Relaxed structures from a DFT study of Bi on Si's site in Si3N4 (P31c)

They can include metastable forms and reference structures, such as a clean host or a free molecule. Learned potentials proposed many of the starting structures, and made any amorphous part.

A periodic cell (BiN48Si35, charge +1), relaxed in r2SCAN:
84
Lattice="3.8763 -6.7139 5.6197 -7.7525 0 5.6197 -3.8763 -6.7139 -5.6197" pbc="T T T"
N -3.853 -6.76 -3.961
N -2.652 -8.898 -2.573
N -6.334 -6.684 -2.575
N -2.575 -4.602 -2.572
N -5.053 -9.344 -1.308
N -8.785 -6.377 -1.258
N -1.029 -6.382 -1.267
N -1.153 -2.615 -1.266
Si -3.633 -8.373 -1.219
N -3.896 -6.671 -1.195
N -5.623 -4.386 -1.197
Si -5.528 -6.113 -1.144
Si -2.557 -5.576 -1.141
Bi -1.322 -10.07 -0.088
Si -6.178 -9.593 -0.004
Si -7.973 -7.253 0.007
Si -0.181 -7.148 0.013
Si -5.226 -3.245 0.032
Si -2.309 -2.884 0.005
N -2.82 -8.699 0.242
N -6.336 -6.73 0.236
N -2.675 -4.568 0.237
N -5.58 -9.02 1.538
N -8.78 -7.018 1.544
N -1.044 -7.038 1.52
N -5.028 -4.063 1.545
N -1.694 -2.31 1.534
Si 0.369 -11.791 1.712
Si -10.286 -7.869 1.651
Si -2.598 -7.786 1.677
Si -5.523 -7.288 1.66
N -3.907 -6.678 1.679
Si -3.58 -4.99 1.659
Si -1.629 -0.58 1.662
N -1.117 -10.921 1.777
N -0.063 -4.519 2.399
N -3.88 -11.181 2.485
N -7.734 -4.477 2.49
Si 1.495 -3.866 2.644
Si -4.096 -12.867 2.822
Si -5.233 -10.152 2.803
Si -7.97 -6.157 2.819
Si -0.243 -6.2 2.81
Si -6.172 -3.815 2.802
Si -1.381 -3.459 2.789
Si -9.065 -3.435 2.822
Si -2.343 -10.53 2.91
N -6.529 -11.292 3.043
N -2.649 -8.829 3.04
N 1.355 -6.853 3.006
N -2.651 -4.6 3.044
N -6.537 -2.135 3.039
N -6.336 -6.698 3.052
N 2.117 -4.657 4.048
N -4.966 -9.37 4.343
N -5.543 -4.39 4.313
Si -6.457 -12.313 4.445
N -1.026 -6.395 4.353
Si 2.227 -6.331 4.39
Si -5.488 -6.113 4.447
Si -3.535 -8.398 4.469
N -3.869 -6.707 4.475
Si -2.558 -5.58 4.468
Si -7.415 -1.732 4.472
N -7.538 -8.768 5.186
N 0.002 -8.94 5.307
N -3.864 -2.216 5.283
Si -6.083 -9.606 5.622
Si -0.231 -7.258 5.636
Si -5.194 -3.265 5.571
N -6.645 -11.261 5.826
N 1.426 -6.736 5.847
N -2.657 -4.564 5.849
N -2.616 -8.794 5.859
N -6.302 -6.638 5.872
N -6.49 -2.144 5.852
N -5.498 -9.042 7.141
N -5.035 -4.093 7.083
Si -5.49 -7.306 7.245
N -1.027 -7.003 7.169
Si -2.555 -7.818 7.287
N -3.876 -6.7 7.296
Si -3.568 -4.999 7.263
N -3.866 -6.756 10.089

A periodic cell (BiN48Si35, charge -1), relaxed in r2SCAN:
84
Lattice="3.8763 -6.7139 5.6197 -7.7525 0 5.6197 -3.8763 -6.7139 -5.6197" pbc="T T T"
N -3.861 -6.714 -3.998
N -2.674 -8.848 -2.613
N -6.331 -6.71 -2.577
N -2.654 -4.553 -2.618
N -1.604 -11.29 -1.461
N -5.01 -9.309 -1.294
N -1.03 -6.352 -1.286
N -1.141 -2.635 -1.295
Si -3.543 -8.315 -1.205
N -3.881 -6.636 -1.216
N -8.78 -6.403 -1.246
Si -5.507 -6.123 -1.15
Si -2.547 -5.542 -1.195
N -5.591 -4.394 -1.144
Si -6.171 -9.579 -0.009
Si -7.96 -7.259 0.015
Si -0.208 -7.312 -0.045
Si -2.278 -2.895 -0.008
Si -5.212 -3.252 0.07
Bi -2.939 -10.859 0.224
N -2.779 -8.695 0.225
N -6.308 -6.758 0.228
N -2.66 -4.567 0.221
N -5.555 -9.036 1.545
N -8.759 -7.03 1.54
N -1.032 -6.999 1.504
N -1.663 -2.312 1.521
Si 0.254 -11.691 1.614
Si -10.299 -7.831 1.631
Si -2.539 -7.821 1.637
N -5.003 -4.069 1.574
Si -1.604 -0.576 1.645
N -1.274 -10.948 1.7
Si -5.481 -7.286 1.663
N -3.868 -6.682 1.689
Si -3.541 -5.001 1.654
N -7.743 -4.47 2.48
N 0.036 -4.486 2.498
N -3.856 -11.165 2.624
Si -7.966 -6.158 2.819
Si -0.199 -6.194 2.77
Si -6.176 -3.825 2.811
Si 1.633 -3.822 2.782
Si -9.108 -3.431 2.757
Si -1.308 -3.441 2.795
Si -4.094 -12.881 2.863
Si -5.245 -10.132 2.866
N -6.48 -11.336 3.024
Si -2.257 -10.498 2.98
N 1.386 -6.857 2.997
N -6.313 -6.664 3.028
N -2.599 -4.584 3.03
N -6.513 -2.135 3.023
N -2.638 -8.814 3.066
N -1.001 -6.401 4.338
Si 2.298 -6.256 4.322
N -5.545 -4.379 4.332
N -5.005 -9.334 4.367
Si -2.542 -5.585 4.444
Si -7.41 -1.737 4.445
Si -6.454 -12.294 4.477
Si -3.564 -8.398 4.479
N -3.867 -6.692 4.475
Si -5.505 -6.112 4.467
N -7.694 -8.86 5.14
N 0.018 -8.958 5.323
N -3.857 -2.222 5.281
Si -6.29 -9.569 5.578
Si -0.216 -7.285 5.611
Si -5.202 -3.26 5.599
N -6.56 -11.288 5.842
N 1.452 -6.752 5.803
N -2.623 -4.565 5.833
N -6.484 -2.122 5.831
N -2.598 -8.787 5.857
N -6.329 -6.628 5.861
N -5.531 -9.035 7.099
N -4.986 -4.059 7.116
Si -5.511 -7.315 7.205
N -1.004 -6.982 7.157
Si -2.551 -7.808 7.278
N -3.874 -6.698 7.269
Si -3.543 -5 7.259
N -3.834 -6.772 10.051

A periodic cell (BiN48Si35, charge -3), relaxed in r2SCAN:
84
Lattice="3.8763 -6.7139 5.6197 -7.7525 0 5.6197 -3.8763 -6.7139 -5.6197" pbc="T T T"
N -3.847 -6.718 -3.987
N -2.677 -8.844 -2.622
N -6.328 -6.713 -2.564
N -2.665 -4.558 -2.611
N -4.996 -9.341 -1.272
N -1.036 -6.341 -1.278
N -1.134 -2.66 -1.288
Si -3.53 -8.335 -1.199
N -3.879 -6.645 -1.207
N -8.782 -6.444 -1.218
Si -2.561 -5.541 -1.186
N -5.512 -4.375 -1.169
Si -5.498 -6.109 -1.148
Si -6.159 -9.651 0.041
Si -7.935 -7.267 0.018
Si -0.228 -7.312 -0.032
Si -2.276 -2.881 0.002
Bi -3.071 -10.888 0.083
Si -5.202 -3.229 0.053
N -2.791 -8.674 0.24
N -6.302 -6.715 0.248
N -2.665 -4.556 0.233
N -8.741 -7.05 1.548
N -1.055 -6.994 1.514
N -1.658 -2.307 1.533
Si 0.239 -11.69 1.609
N -1.278 -10.959 1.65
N -5.571 -9.031 1.583
Si -10.289 -7.845 1.612
Si -2.562 -7.821 1.646
N -5.009 -4.06 1.555
Si -1.601 -0.556 1.65
Si -5.49 -7.289 1.676
N -3.883 -6.67 1.707
Si -3.547 -4.994 1.673
N -7.758 -4.478 2.462
N 0.026 -4.503 2.48
N -3.815 -11.168 2.81
Si -7.971 -6.165 2.824
Si -0.226 -6.202 2.8
Si -6.193 -3.821 2.779
Si 1.637 -3.825 2.766
Si -1.307 -3.451 2.809
Si -9.123 -3.44 2.762
Si -4.108 -12.854 2.894
Si -2.237 -10.504 2.937
Si -5.191 -10.15 2.885
N -6.335 -11.4 3.017
N 1.319 -6.921 3.046
N -6.322 -6.66 3.044
N -6.536 -2.139 2.999
N -2.633 -8.809 3.071
N -2.611 -4.58 3.051
Si 2.325 -6.191 4.284
N -5.551 -4.371 4.285
N -5.025 -9.295 4.379
N -1.027 -6.381 4.371
Si -7.413 -1.738 4.436
Si -6.441 -12.312 4.488
Si -3.569 -8.39 4.478
N -3.882 -6.692 4.484
Si -5.511 -6.103 4.486
Si -2.579 -5.552 4.524
N -7.706 -8.857 5.142
N -3.803 -2.2 5.232
N 0.027 -8.93 5.338
Si -5.166 -3.215 5.51
Si -6.301 -9.571 5.574
Si -0.203 -7.247 5.638
N -6.548 -11.291 5.849
N 1.476 -6.746 5.795
N -6.459 -2.093 5.788
N -2.601 -8.775 5.855
N -6.35 -6.622 5.878
N -2.729 -4.575 5.897
N -5.062 -3.944 6.994
N -5.565 -9.046 7.111
Si -5.549 -7.326 7.239
N -0.999 -6.988 7.184
Si -2.572 -7.771 7.274
N -3.927 -6.714 7.3
Si -3.805 -4.959 7.583
N -4.92 -4.786 9.123
N -3.822 -6.798 10.094

A periodic cell (BiN48Si35, charge -2, atomic moments summing to 0.7 μB), relaxed in r2SCAN:
84
Lattice="3.8763 -6.7139 5.6197 -7.7525 0 5.6197 -3.8763 -6.7139 -5.6197" pbc="T T T"
N -3.858 -6.712 -4.006
N -2.667 -8.833 -2.616
N -6.33 -6.697 -2.595
N -2.616 -4.58 -2.614
N -1.508 -11.326 -1.465
N -5.116 -9.218 -1.333
N -8.78 -6.412 -1.256
N -1.019 -6.356 -1.279
N -1.133 -2.644 -1.296
Si -3.55 -8.37 -1.19
N -3.875 -6.658 -1.216
Si -5.497 -6.128 -1.165
Si -2.547 -5.561 -1.191
N -5.599 -4.399 -1.154
Si -6.196 -9.56 -0.015
Si -7.963 -7.252 0.012
Si -0.212 -7.318 -0.037
Si -2.281 -2.893 -0.013
Bi -3.031 -10.827 0.064
Si -5.221 -3.261 0.055
N -6.309 -6.755 0.22
N -2.66 -4.569 0.219
N -2.785 -8.667 0.259
N -5.569 -9.033 1.545
N -8.76 -7.021 1.537
N -1.028 -6.993 1.514
N -1.664 -2.314 1.513
Si 0.258 -11.682 1.625
Si -10.302 -7.826 1.63
N -5.001 -4.066 1.57
Si -1.601 -0.573 1.634
N -1.21 -10.905 1.714
Si -2.54 -7.811 1.661
Si -5.483 -7.284 1.657
N -3.875 -6.671 1.705
Si -3.54 -4.997 1.653
N -7.729 -4.473 2.477
N 0.028 -4.481 2.495
N -3.865 -11.154 2.664
Si -7.966 -6.158 2.821
Si -0.195 -6.184 2.773
Si -6.165 -3.828 2.814
Si 1.623 -3.817 2.85
Si -9.097 -3.442 2.761
Si -1.32 -3.427 2.801
Si -4.089 -12.86 2.854
Si -2.248 -10.504 2.936
Si -5.239 -10.13 2.87
N -6.476 -11.335 3.023
N 1.388 -6.857 2.998
N -6.312 -6.665 3.028
N -2.603 -4.585 3.032
N -6.504 -2.14 3.022
N -2.638 -8.811 3.076
N -1.004 -6.402 4.34
Si 2.321 -6.275 4.327
N -5.547 -4.385 4.341
N -5.019 -9.313 4.367
Si -2.544 -5.58 4.449
Si -7.4 -1.751 4.447
Si -6.451 -12.295 4.476
Si -3.565 -8.403 4.479
N -3.863 -6.694 4.482
Si -5.503 -6.12 4.469
N -7.691 -8.862 5.145
N 0.009 -8.966 5.314
N -3.888 -2.22 5.302
Si -6.291 -9.575 5.583
Si -0.205 -7.288 5.608
Si -5.217 -3.271 5.625
N -6.535 -11.295 5.848
N 1.471 -6.808 5.776
N -2.639 -4.554 5.832
N -6.496 -2.134 5.842
N -2.603 -8.792 5.862
N -6.326 -6.636 5.864
N -5.528 -9.04 7.106
N -5.004 -4.063 7.14
Si -5.508 -7.319 7.21
N -0.998 -6.982 7.152
Si -2.543 -7.807 7.279
N -3.87 -6.699 7.272
Si -3.555 -4.992 7.269
N -3.812 -6.792 10.049

A periodic cell (BiN48Si35, atomic moments summing to 0.7 μB), relaxed in r2SCAN:
84
Lattice="3.8763 -6.7139 5.6197 -7.7525 0 5.6197 -3.8763 -6.7139 -5.6197" pbc="T T T"
N -3.866 -6.713 -3.999
N -2.666 -8.847 -2.621
N -6.333 -6.709 -2.576
N -2.659 -4.552 -2.616
N -1.597 -11.266 -1.449
N -4.994 -9.311 -1.281
N -1.046 -6.35 -1.293
N -1.145 -2.631 -1.286
Si -3.524 -8.316 -1.212
N -3.883 -6.644 -1.211
N -8.785 -6.401 -1.244
Si -2.569 -5.535 -1.193
Si -5.511 -6.129 -1.149
N -5.584 -4.398 -1.144
Si -6.171 -9.579 -0.008
Si -7.966 -7.263 0.014
Si -0.272 -7.236 -0.015
Si -2.281 -2.893 0.001
Si -5.211 -3.255 0.071
Bi -2.963 -10.866 0.217
N -2.647 -8.679 0.182
N -6.314 -6.76 0.225
N -2.66 -4.567 0.225
N -5.531 -9.037 1.538
N -8.769 -7.024 1.535
N -1.034 -7.001 1.529
N -1.664 -2.309 1.527
Si 0.243 -11.696 1.627
Si -10.304 -7.831 1.623
Si -2.55 -7.823 1.64
N -5.009 -4.074 1.576
Si -1.61 -0.575 1.647
N -1.268 -10.921 1.688
Si -5.486 -7.287 1.654
N -3.872 -6.688 1.68
Si -3.544 -5 1.656
N -7.748 -4.472 2.484
N 0.031 -4.485 2.499
N -3.854 -11.171 2.629
Si -7.97 -6.158 2.806
Si -0.2 -6.182 2.794
Si -6.18 -3.825 2.812
Si 1.627 -3.823 2.778
Si -9.106 -3.438 2.784
Si -1.31 -3.437 2.8
Si -4.096 -12.889 2.865
Si -5.242 -10.142 2.854
N -6.49 -11.328 3.024
Si -2.254 -10.505 2.983
N 1.389 -6.838 2.995
N -6.324 -6.681 3.023
N -2.6 -4.584 3.032
N -6.521 -2.137 3.021
N -2.647 -8.821 3.057
N -1.007 -6.403 4.345
Si 2.299 -6.24 4.328
N -5.561 -4.393 4.337
N -5.009 -9.33 4.362
Si -5.508 -6.122 4.447
Si -2.546 -5.581 4.447
Si -7.412 -1.736 4.446
Si -6.457 -12.299 4.467
Si -3.553 -8.393 4.474
N -3.872 -6.694 4.471
N -7.595 -8.799 5.095
N 0.017 -8.956 5.327
N -3.86 -2.228 5.286
Si -6.19 -9.617 5.613
Si -0.219 -7.285 5.618
Si -5.207 -3.267 5.599
N -6.585 -11.28 5.837
N -6.346 -6.707 5.826
N 1.446 -6.736 5.806
N -2.623 -4.566 5.835
N -6.485 -2.123 5.828
N -2.602 -8.791 5.854
N -5.533 -9.04 7.119
N -5 -4.078 7.112
Si -5.51 -7.318 7.217
N -1.009 -6.983 7.16
Si -2.551 -7.812 7.278
N -3.879 -6.702 7.262
Si -3.547 -5.002 7.254
N -3.838 -6.768 10.051

A periodic cell (BiN48Si35, charge -5), relaxed in r2SCAN:
84
Lattice="3.8763 -6.7139 5.6197 -7.7525 0 5.6197 -3.8763 -6.7139 -5.6197" pbc="T T T"
N -3.858 -6.717 -3.993
N -2.663 -8.796 -2.622
N -6.342 -6.697 -2.605
N -2.658 -4.577 -2.63
N -5.041 -9.264 -1.266
N -1.041 -6.32 -1.266
N -1.126 -2.681 -1.308
N -3.887 -6.639 -1.221
N -8.759 -6.394 -1.246
Si -5.502 -6.117 -1.183
Si -2.579 -5.508 -1.157
N -5.608 -4.391 -1.189
Si -3.499 -8.37 -1.145
Bi -2.998 -11.094 -0.063
Si -6.166 -9.628 0.023
Si -0.268 -7.313 -0.01
Si -7.938 -7.241 -0.006
Si -5.276 -3.272 0.046
Si -2.308 -2.666 0.016
N -6.3 -6.712 0.234
N -2.68 -4.483 0.222
N -2.692 -8.535 0.257
N -8.744 -7.024 1.528
Si 0.224 -11.69 1.599
N -1.25 -10.901 1.637
N -5.574 -9.002 1.568
Si -10.293 -7.831 1.607
N -1.016 -6.954 1.562
N -5.029 -4.065 1.562
N -1.608 -2.402 1.624
Si -2.543 -7.757 1.661
Si -5.48 -7.256 1.67
N -3.889 -6.619 1.746
Si -3.525 -4.949 1.659
Si -1.578 -0.671 1.69
N -7.763 -4.48 2.444
N 0.071 -4.517 2.581
N -3.816 -11.13 2.707
Si -4.114 -12.821 2.831
Si -7.985 -6.158 2.832
Si -6.204 -3.826 2.785
Si -9.131 -3.444 2.764
Si -2.245 -10.469 2.89
Si -5.189 -10.132 2.851
Si -0.169 -6.21 2.852
Si 1.684 -3.786 2.898
Si -1.275 -3.489 2.884
N -6.308 -11.398 2.982
N -6.333 -6.655 3.046
N -6.536 -2.146 3.001
N -2.649 -8.778 3.08
N 1.36 -6.941 3.071
N -2.603 -4.594 3.074
N -5.567 -4.368 4.295
N -5.031 -9.305 4.364
N -1.046 -6.425 4.374
Si 2.323 -6.145 4.373
Si -7.43 -1.736 4.425
Si -6.454 -12.299 4.458
Si -3.585 -8.384 4.483
N -3.893 -6.684 4.502
Si -5.526 -6.103 4.501
Si -2.571 -5.558 4.538
N -7.698 -8.84 5.13
N -3.82 -2.182 5.226
N -0.1 -8.979 5.3
Si -5.184 -3.197 5.519
Si -6.308 -9.571 5.567
Si -0.18 -7.273 5.647
N 1.58 -7.357 5.74
N -6.557 -11.291 5.833
N -6.472 -2.079 5.78
N -2.67 -8.813 5.878
N -6.361 -6.624 5.89
N -2.719 -4.557 5.897
N -5.072 -3.892 7.007
N -5.566 -9.052 7.098
N -1.018 -7.02 7.18
Si -2.592 -7.782 7.272
Si -5.549 -7.322 7.255
N -3.925 -6.71 7.284
Si -3.83 -4.942 7.587
N -4.835 -4.823 9.066
N -3.803 -6.797 10.095

A periodic cell (BiN48Si35, charge -4, atomic moments summing to 0.7 μB), relaxed in r2SCAN:
84
Lattice="3.8763 -6.7139 5.6197 -7.7525 0 5.6197 -3.8763 -6.7139 -5.6197" pbc="T T T"
N -3.864 -6.717 -3.988
N -2.672 -8.818 -2.644
N -6.338 -6.713 -2.569
N -2.652 -4.582 -2.614
N -5.043 -9.278 -1.292
N -1.029 -6.341 -1.267
N -1.148 -2.664 -1.289
Si -3.515 -8.377 -1.181
N -3.876 -6.663 -1.208
N -8.773 -6.412 -1.23
Si -5.495 -6.129 -1.158
Si -2.564 -5.548 -1.174
N -5.576 -4.399 -1.165
Bi -3.012 -10.987 -0.004
Si -6.162 -9.633 0.021
Si -0.23 -7.311 -0.013
Si -7.935 -7.247 0.005
Si -2.294 -2.843 0.016
Si -5.244 -3.267 0.056
N -2.732 -8.655 0.242
N -6.297 -6.719 0.25
N -2.666 -4.553 0.234
N -8.744 -7.03 1.536
N -1.027 -6.985 1.546
Si 0.231 -11.691 1.611
N -5.569 -9.021 1.57
Si -10.298 -7.824 1.598
Si -2.541 -7.814 1.644
N -5.016 -4.07 1.566
N -1.644 -2.365 1.569
N -1.242 -10.906 1.671
Si -5.481 -7.282 1.679
N -3.876 -6.667 1.72
Si -3.536 -4.992 1.677
Si -1.608 -0.621 1.671
N -7.765 -4.477 2.455
N 0.046 -4.508 2.533
N -3.812 -11.157 2.742
Si -7.974 -6.163 2.83
Si -0.188 -6.209 2.839
Si -6.207 -3.818 2.778
Si 1.662 -3.795 2.76
Si -1.298 -3.471 2.844
Si -9.131 -3.44 2.768
Si -4.11 -12.846 2.865
Si -2.238 -10.493 2.925
Si -5.186 -10.145 2.865
N -6.321 -11.396 2.996
N -6.323 -6.66 3.049
N -6.557 -2.135 3
N -2.639 -8.8 3.079
N 1.353 -6.905 3.081
N -2.602 -4.602 3.066
N -5.56 -4.367 4.274
N -5.02 -9.308 4.375
N -1.022 -6.406 4.392
Si 2.312 -6.066 4.359
Si -7.449 -1.708 4.429
Si -6.449 -12.296 4.473
Si -3.575 -8.385 4.481
N -3.881 -6.684 4.495
Si -5.514 -6.099 4.499
Si -2.563 -5.557 4.543
N -7.697 -8.847 5.143
N -3.81 -2.179 5.215
N -0.027 -8.987 5.324
Si -5.184 -3.182 5.475
Si -6.302 -9.57 5.576
Si -0.197 -7.303 5.652
N -6.553 -11.288 5.847
N 1.49 -7.013 5.81
N -6.473 -2.065 5.767
N -2.627 -8.795 5.867
N -6.35 -6.614 5.893
N -2.713 -4.558 5.899
N -5.073 -3.909 6.945
N -5.567 -9.04 7.113
N -1.014 -7.012 7.185
Si -2.591 -7.769 7.274
Si -5.547 -7.309 7.269
N -3.924 -6.699 7.289
Si -3.822 -4.931 7.571
N -4.865 -4.761 9.041
N -3.833 -6.766 10.1

A periodic cell (BiN48Si35, charge +1), relaxed in r2SCAN:
84
Lattice="3.8763 -6.7139 5.6197 -7.7525 0 5.6197 -3.8763 -6.7139 -5.6197" pbc="T T T"
N -3.882 -6.725 -3.956
N -2.635 -8.848 -2.621
N -6.32 -6.668 -2.593
N -2.627 -4.611 -2.585
N -1.608 -11.142 -1.32
N -5.083 -9.297 -1.326
N -8.803 -6.419 -1.303
N -1.049 -6.405 -1.278
N -1.169 -2.61 -1.28
Si -3.58 -8.451 -1.249
Si -2.575 -5.588 -1.152
N -5.528 -4.462 -1.225
N -3.861 -6.755 -1.11
Si -5.505 -6.185 -1.132
Si -0.123 -7.242 -0.084
Si -1.301 -10.057 -0.026
Si -6.179 -9.597 -0.018
Si -8.031 -7.281 -0.024
Si -5.243 -3.244 -0.016
Si -2.321 -2.875 -0.02
N -2.705 -9.07 0.08
N -6.406 -6.751 0.206
N -2.692 -4.56 0.222
N -1.151 -10.82 1.546
N -5.521 -9.013 1.524
N -8.81 -6.997 1.511
N -0.799 -6.883 1.465
N -1.706 -2.311 1.515
Si -10.318 -7.84 1.622
N -5.051 -3.965 1.551
Si -1.637 -0.578 1.639
Si 0.323 -11.743 1.651
Bi -2.603 -7.806 1.684
Si -5.662 -7.285 1.65
N -4.146 -6.486 1.655
Si -3.615 -4.867 1.655
N -3.881 -11.198 2.503
N -7.762 -4.461 2.496
N 0.036 -4.43 2.529
Si -4.101 -12.886 2.804
Si -5.23 -10.16 2.818
Si -8.03 -6.137 2.802
Si -0.132 -6.102 2.837
Si -6.204 -3.789 2.817
Si 1.622 -3.814 2.798
Si -9.114 -3.432 2.815
Si -1.349 -3.433 2.786
Si -2.281 -10.67 2.859
N -6.511 -11.304 3.022
N 1.47 -6.684 3.027
N -2.61 -4.609 3.012
N -6.42 -6.727 3.065
N -6.547 -2.118 3.063
N -2.564 -9.013 3.297
N -1.01 -6.408 4.313
N -5.547 -4.409 4.313
Si -6.442 -12.302 4.444
N -5.062 -9.339 4.352
N -3.842 -6.742 4.398
Si -5.477 -6.136 4.404
Si -2.538 -5.591 4.443
Si 2.279 -6.148 4.453
Si -7.446 -1.705 4.47
Si -3.601 -8.45 4.565
N -7.758 -8.948 5.312
N -0.012 -8.938 5.271
N -3.885 -2.25 5.311
Si -6.193 -9.609 5.636
Si -0.211 -7.258 5.607
Si -5.229 -3.291 5.605
N -6.561 -11.293 5.836
N -6.248 -6.75 5.8
N 1.427 -6.725 5.831
N -2.645 -4.577 5.826
N -6.506 -2.134 5.837
N -2.661 -8.846 5.914
N -1.013 -7.025 7.141
N -5.023 -4.111 7.127
N -5.572 -9.025 7.156
Si -3.548 -5.014 7.249
Si -2.54 -7.831 7.303
Si -5.479 -7.293 7.257
N -3.852 -6.712 7.258
N -3.86 -6.723 10.098

A periodic cell (BiN48Si35, charge -1), relaxed in r2SCAN:
84
Lattice="3.8763 -6.7139 5.6197 -7.7525 0 5.6197 -3.8763 -6.7139 -5.6197" pbc="T T T"
N -3.875 -6.721 -3.982
N -2.62 -8.858 -2.643
N -6.316 -6.706 -2.602
N -2.601 -4.627 -2.603
N -1.566 -11.142 -1.336
N -5.088 -9.299 -1.341
N -8.804 -6.407 -1.311
N -1.025 -6.391 -1.286
N -1.175 -2.595 -1.29
Si -3.542 -8.495 -1.24
N -3.818 -6.811 -1.172
N -5.393 -4.609 -1.191
Si -5.456 -6.28 -1.129
Si -2.571 -5.603 -1.15
Si -1.321 -10.04 -0.02
Si -6.186 -9.587 -0.032
Si -8.046 -7.297 -0.04
Si -0.15 -7.233 -0.048
Si -2.343 -2.866 -0.033
N -2.685 -9.082 0.05
N -6.43 -6.812 0.165
N -2.67 -4.542 0.194
N -5.547 -9.004 1.518
N -8.812 -6.99 1.499
N -0.818 -6.862 1.458
N -4.215 -6.401 1.51
N -5.039 -3.831 1.49
N -1.687 -2.305 1.493
Si 0.33 -11.736 1.644
N -1.139 -10.818 1.562
Si -10.315 -7.841 1.624
Si -5.64 -7.239 1.615
Si -3.677 -4.845 1.586
Si -1.629 -0.576 1.624
Bi -2.656 -7.883 1.845
N -7.742 -4.441 2.485
N 0.035 -4.422 2.531
N -3.826 -11.153 2.558
Si -4.07 -12.854 2.812
Si -5.211 -10.133 2.815
Si -8.017 -6.126 2.797
Si -0.144 -6.106 2.799
Si 1.624 -3.819 2.795
Si -6.166 -3.748 2.761
Si -9.105 -3.431 2.809
Si -1.365 -3.436 2.769
N -6.487 -11.291 3.005
Si -2.196 -10.688 2.972
N -6.424 -6.741 3.043
N 1.472 -6.672 3.018
N -2.643 -4.594 2.972
N -6.517 -2.089 3.118
N -2.281 -9.188 3.784
N -1.002 -6.364 4.312
N -5.549 -4.416 4.282
Si -6.44 -12.288 4.435
N -5.052 -9.317 4.351
N -3.836 -6.757 4.381
Si -5.477 -6.151 4.373
Si 2.285 -6.135 4.438
Si -2.55 -5.579 4.399
Si -7.452 -1.701 4.484
Si -3.564 -8.474 4.649
N -7.754 -8.943 5.312
N -0.003 -8.884 5.271
N -3.908 -2.265 5.29
Si -1.461 -9.86 5.43
Si -6.195 -9.59 5.628
Si -0.208 -7.221 5.604
Si -5.246 -3.306 5.584
N -6.546 -11.284 5.828
N -6.239 -6.754 5.78
N 1.436 -6.692 5.828
N -2.656 -4.575 5.802
N -6.517 -2.14 5.844
N -2.751 -8.823 6.074
N -1.01 -6.966 7.149
N -5.026 -4.109 7.114
N -5.584 -9.016 7.161
Si -5.479 -7.279 7.246
Si -3.543 -4.994 7.236
N -3.856 -6.678 7.295
Si -2.53 -7.788 7.369
N -3.854 -6.716 10.099

A periodic cell (BiN48Si35, charge -3), relaxed in r2SCAN:
84
Lattice="3.8763 -6.7139 5.6197 -7.7525 0 5.6197 -3.8763 -6.7139 -5.6197" pbc="T T T"
N -3.882 -6.721 -3.929
N -2.68 -8.849 -2.608
N -6.313 -6.679 -2.579
N -2.596 -4.635 -2.581
N -1.604 -11.117 -1.278
N -5.087 -9.298 -1.297
N -8.774 -6.447 -1.296
N -1.14 -2.674 -1.287
Si -3.576 -8.462 -1.171
N -1.064 -6.399 -1.217
N -5.544 -4.42 -1.215
Si -5.53 -6.155 -1.098
Si -2.568 -5.577 -1.102
N -3.881 -6.732 -1.032
Si -5.184 -3.115 -0.076
Si -1.329 -9.976 0.024
Si -6.252 -9.646 -0.024
Si -8.01 -7.332 -0.014
Si -0.066 -7.269 -0.033
Si -2.322 -2.855 -0.046
N -2.681 -8.987 0.131
N -6.393 -6.83 0.203
N -2.755 -4.513 0.233
N -5.827 -9.166 1.547
N -0.627 -7.086 1.52
N -8.848 -7.039 1.495
N -1.692 -2.295 1.502
N -1.134 -10.833 1.552
Si -10.344 -7.863 1.623
N -4.827 -3.386 1.565
Si -1.633 -0.564 1.648
Si 0.335 -11.737 1.659
Bi -3.027 -7.443 1.669
Si -5.628 -7.322 1.745
Si -3.709 -4.688 1.744
N -5.055 -5.625 2.252
N -7.711 -4.563 2.447
N -3.871 -11.203 2.496
N 0.047 -4.443 2.516
Si -6.059 -3.952 2.707
Si -4.088 -12.885 2.801
Si -2.284 -10.557 2.836
Si -5.273 -10.195 2.785
Si -8.041 -6.246 2.838
Si -0.089 -6.167 2.762
Si 1.621 -3.821 2.831
Si -9.031 -3.488 2.786
Si -1.317 -3.419 2.8
N -6.497 -11.401 3.026
N 1.559 -6.647 3.016
N -6.599 -2.199 3.016
N -2.609 -4.511 3.053
N -2.557 -8.938 3.178
N -6.621 -7.094 3.184
Si -5.451 -6.161 4.164
N -5.028 -9.404 4.332
N -3.793 -6.771 4.304
N -0.954 -6.338 4.302
Si -2.52 -5.608 4.392
N -5.625 -4.419 4.358
Si -7.432 -1.757 4.43
Si -6.415 -12.348 4.461
Si -3.568 -8.473 4.451
Si 2.321 -6.123 4.45
N 0.054 -8.844 5.104
N -3.95 -2.293 5.243
N -7.721 -8.989 5.28
Si -6.17 -9.628 5.612
Si -0.183 -7.204 5.573
Si -5.28 -3.333 5.611
N -6.144 -6.783 5.708
N -6.52 -11.33 5.846
N -2.654 -8.8 5.83
N 1.459 -6.691 5.837
N -2.684 -4.637 5.792
N -6.548 -2.16 5.847
N -5.533 -9.061 7.143
N -0.988 -7.028 7.126
Si -5.46 -7.3 7.198
N -3.819 -6.745 7.248
Si -3.545 -5.05 7.236
N -5.008 -4.1 7.162
Si -2.517 -7.891 7.28
N -3.836 -6.76 10.12
